Relaxed structures: VMnN

Films of VMnN with (110) faces were cut to different thicknesses. Each has the bulk's composition, and bare surfaces. The in-plane lattice was held at the bulk's, and all atoms relaxed.

The (110) surface of VMnN (I41md), 4.2 Å film, spin-polarized, relaxed in PBE (Quantum ESPRESSO) (doubtful):
9
Lattice="4.7933 -0.0135 0 -1.4821 4.5585 0 0 0 15.8154" pbc="T T F"
N 3.192 1.106 6.448
V 4.697 0.127 6.596
Mn 1.611 1.992 6.812
V -0.74 2.278 7.908
N 2.487 3.406 7.908
Mn 0.984 4.501 7.908
Mn 0.253 0.129 9.004
V 1.492 2.321 9.219
N 0.099 3.454 9.367

The (110) surface of VMnN (I41md), 5.6 Å film, spin-polarized, relaxed in PBE (Quantum ESPRESSO):
12
Lattice="4.7933 -0.0135 0 -1.4821 4.5585 0 0 0 17.223" pbc="T T F"
N 3.226 1.141 6.447
V 4.721 0.175 6.621
Mn 1.643 2.024 6.821
V -0.74 2.297 7.929
N 2.525 3.469 7.86
Mn 0.954 4.522 7.931
V 1.657 2.29 9.294
Mn -1.442 4.528 9.292
N 0.129 3.476 9.363
Mn 4.04 2.017 10.402
V 2.324 0.182 10.602
N 0.83 1.148 10.776

The (110) surface of VMnN (I41md), 7.0 Å film, spin-polarized, relaxed in PBE (Quantum ESPRESSO):
15
Lattice="4.7933 -0.0135 0 -1.4821 4.5585 0 0 0 18.6307" pbc="T T F"
N 3.177 1.099 6.415
V 4.692 0.177 6.672
Mn 1.65 2.053 6.751
V 4.028 2.23 7.936
N 2.511 3.436 7.885
Mn 0.938 4.524 7.917
V 1.662 2.268 9.315
N 0.11 3.399 9.315
Mn -1.435 4.524 9.315
V 2.424 0.027 10.695
N 0.811 1.102 10.746
Mn -0.708 2.266 10.714
Mn 1.863 2.346 11.88
V 4.581 0.025 11.959
N 3.239 1.184 12.216
